Relaxed structures: CuRh2Se4

One point defect at a time was put into CuRh2Se4: Cu-on-Rh antisite; Se interstitial. The perfect cell has 28 atoms. Its lattice was held, and the atoms relaxed.

CuRh2Se4 (I41/amd), relaxed in PBEsol (VASP):
{"group": "I4_1/amd", "origin": 2, "cell": {"a": 7.231, "c": 10.227}, "sites": [["Cu", "4a", 0, 0.25, 0.875], ["Rh", "8d", 0, 0, 0.5], ["Se", "16h", 0, 0.0183, 0.2593]]}

A neutral Cu-on-Rh antisite in CuRh2Se4 (I41/amd), 28-atom cell, relaxed in PBEsol (VASP):
{"group": "P2/m", "cell": {"a": 7.231, "b": 7.231, "c": 10.227, "beta": 90.0}, "sites": [["Cu", "1g", 0.5, 0, 0.5], ["Cu", "2m", 0.2408, 0, 0.1232], ["Cu", "2n", 0.2386, 0.5, 0.376], ["Rh", "1b", 0, 0.5, 0], ["Rh", "1c", 0, 0, 0.5], ["Rh", "1e", 0.5, 0.5, 0], ["Rh", "4o", 0.2626, 0.2479, 0.7496], ["Se", "2m", 0.027, 0, 0.7401], ["Se", "2m", 0.492, 0, 0.7446], ["Se", "2n", 0.0294, 0.5, 0.7599], ["Se", "2n", 0.4904, 0.5, 0.7585], ["Se", "4o", 0.2488, 0.2324, 0.5091], ["Se", "4o", 0.2494, 0.2688, 0.9902]]}

A neutral Se interstitial in CuRh2Se4 (I41/amd), 28-atom cell, relaxed in PBEsol (VASP):
29
Lattice="5.1133 0 5.1133 5.1133 0 -5.1133 0 10.2267 0" pbc="T T T"
Se 3.992 6.257 -3.858
Se 6.477 8.772 -3.598
Cu 2.609 7.736 -2.522
Se 6.59 5.272 -1.82
Se 3.696 3.739 -1.514
Rh 3.865 1.295 -1.341
Se 6.322 1.286 -1.265
Se 8.864 8.888 -1.303
Rh 8.866 6.363 -1.212
Se 3.935 9.092 -1.099
Rh 6.403 9.081 -1.134
Cu 4.885 5.175 -0.08
Se 6.565 6.96 -0.115
Cu 0.108 10.207 0.026
Se 1.143 3.807 0.946
Se 3.95 1.227 1.116
Rh 8.912 3.805 1.137
Rh 6.418 1.417 1.189
Se 6.451 3.833 1.242
Rh 1.284 6.299 1.184
Se 8.882 1.358 1.316
Se 3.697 6.563 1.398
Rh 3.815 9.018 1.366
Se 6.269 9.247 1.383
Cu 2.558 2.576 2.415
Se 6.521 1.4 3.683
Rh 6.381 3.876 3.657
Se 3.986 3.867 3.817
Se 6.216 6.358 3.84
